Crystal record: Ta3NbN4 (Imm2)

Ta3NbN4 was built from NbN (P63/mmc) by replacing 75% of the Nb by Hf in an ordered pattern, then replacing Hf by Ta.

PBEsol: plane-wave DFT (VASP), gave the structure
MACE-MPA-0: machine-learned potential, relaxed for itself

Computing times, on virtual CPUs of a shared server
Method | k-points | One run
PBEsol (VASP) | 12×12×12 | 3.7 min on 2 CPUs
r2SCAN (VASP) | 12×12×12 | 3.5 min on 16 CPUs
MACE-MPA-0 | n/a | under 1 s on 1 CPU
One run is the wall time to compute the 8-atom cell from scratch, at fixed geometry with those k-points, plus any analysis of its bands, orbitals and charges, which differs between methods.

The density of states is a broadened average over interpolated bands, and can be 20% or more from the value at the Fermi level itself.

Method | Formation energy (eV/atom) | Volume per atom (Å³) | Bulk modulus (GPa) | Density of states at E_F (states/eV per atom)
PBEsol | −1.298 | 10.45 | n/a | 0.18
MACE-MPA-0 | −1.096 | 10.79 | 339 | n/a

It has no band gap in PBEsol, and the states at the Fermi level are mainly Ta d and Nb d.

At 0 K, MACE-MPA-0 finds no imaginary vibration in a supercell of 32 atoms.

{"space_group": "Imm2 (No. 44)", "abc_angstrom": [2.948, 11.104, 5.11], "angles": [90, 90, 90], "sites": [["N", "4d", 0, 0.3751, 0.9974], ["N", "4d", 0, 0.1256, 0.0026], ["Ta", "2a", 0, 0, 0.3321], ["Nb", "2b", 0, 0.5, 0.3344], ["Ta", "4d", 0, 0.2493, 0.6668]]}